Sr2GePtO6 (Fm-3m)

Sr2GePtO6 was derived from Sr2TiPtO6 (Fm-3m) by replacing Ti by Ge.

r2SCAN: meta-GGA DFT (VASP), gave the structure
PBEsol: plane-wave DFT (GPAW), relaxed for itself
PET-OMAD-S: machine-learned potential, relaxed for itself
EV93: DFT with a GGA for band gaps (VASP), at the r2SCAN geometry

Computing times, on virtual CPUs of a shared Intel Xeon server
Method | k-points | One run
r2SCAN (VASP) | 7×7×7 | not given
PBEsol (GPAW) | 7×7×7 | 2.5 min on 2 CPUs
EV93 (VASP) | 7×7×7 | not given
rSCAN (GPAW) | 7×7×7 | 8.1 min on 8 CPUs
HSE06 (VASP) | 6×6×6 | not given
PET-OMAD-S | n/a | under 1 s on 1 CPU
One run is the wall time to compute the 10-atom cell from scratch, at fixed geometry with those k-points, plus any analysis of its bands, orbitals and charges, which differs between methods. HSE06 (VASP) takes its exact exchange from every second k-point along each axis.

A machine-learned potential finds that this structure, once disturbed, distorts and gains at least 45 meV per atom. Optical values are for the mean permittivity over polarisations, from direct transitions, broadened by 0.1 eV or more, and lack excitons, local fields and phonons. They have a k-mesh of their own (12×12×12), which can leave them a few per cent off. Free electrons have Gaussian fillings of 0.2 eV here, and an assumed damping of 0.1 eV. In tests on transparent crystals, the index at 589 nm was typically 11% too high in PBEsol and 6% too high in r2SCAN. In tests on known metals, the reflectance of orange or red light was typically 5 points off, but up to 30 in coloured ones such as copper and gold. In tests on known crystals, the index and extinction at 193 nm were typically 0.1 off, and at times 0.6. EV93 is Engel and Vosko's GGA, whose exchange was fitted to atoms' potentials and not to energies.

Cubic, Fm-3m (No. 225), with a = 7.795 Å
O 24e (0, 0, 0.258)
Ge 4b (0, 0, 1/2)
Sr 8c (1/4, 1/4, 1/4)
Pt 4a (0, 0, 0)

Ge has 6 O at 1.88 Å; Pt has 6 O at 2.01 Å.

Property | Method and value
Formation energy (eV/atom) | r2SCAN gives −2.029, PBEsol gives −1.864
Volume per atom (Å³) | r2SCAN gives 11.84, PBEsol gives 11.76, PET-OMAD-S gives 11.73
Reflectance at 589 nm (%) | r2SCAN gives 18.5, PBEsol gives 18.3, EV93 gives 19.9
Refractive index at 589 nm | r2SCAN gives 2.49, PBEsol gives 2.45, EV93 gives 2.57
Extinction coefficient at 193 nm | r2SCAN gives 0.78, PBEsol gives 0.67, EV93 gives 0.70
Bulk modulus (GPa) | PET-OMAD-S gives 162

It has no band gap in r2SCAN.

At 0 K, PET-OMAD-S finds it unstable, with imaginary vibration at the zone centre (down to 202i cm⁻¹).